Relaxed structures: WMoS4

One point defect at a time was put into WMoS4: S vacancy (site 2 of 4); Mo vacancy; W vacancy. The perfect cell has 24 atoms. Its lattice was held, and the atoms relaxed.

A neutral S vacancy (site 2 of 4) in WMoS4 (R3m), 24-atom cell, relaxed in PBE+D3(BJ) (VASP):
{"group": "R3m", "cell": {"a": 6.309, "c": 36.069}, "sites": [["Mo", "3a", 0, 0, 0.5002], ["Mo", "9b", 0.0049, 0.5024, 0.5002], ["S", "3a", 0, 0, 0.2888], ["S", "3a", 0, 0, 0.3761], ["S", "3a", 0, 0, 0.7907], ["S", "9b", 0.0004, 0.5002, 0.3761], ["S", "9b", 0.0061, 0.5031, 0.7904], ["S", "9b", 0.1671, 0.3342, 0.6221], ["S", "9b", 0.1675, 0.335, 0.21], ["W", "3a", 0, 0, 0.9993], ["W", "9b", 0.1668, 0.3336, 0.3324]]}

A neutral W vacancy in WMoS4 (R3m), 24-atom cell, spin-polarized, relaxed in PBE+D3(BJ) (VASP):
{"group": "R3m", "cell": {"a": 6.309, "c": 36.069}, "sites": [["Mo", "3a", 0, 0, 0.4996], ["Mo", "9b", 0.0002, 0.5001, 0.4995], ["S", "3a", 0, 0, 0.2909], ["S", "3a", 0, 0, 0.376], ["S", "3a", 0, 0, 0.7894], ["S", "3a", 0, 0, 0.8761], ["S", "9b", 0.0002, 0.5001, 0.8762], ["S", "9b", 0.0031, 0.5016, 0.2898], ["S", "9b", 0.1668, 0.3337, 0.1229], ["S", "9b", 0.1677, 0.3354, 0.7094], ["W", "9b", 0.1721, 0.3441, 0.3335]]}
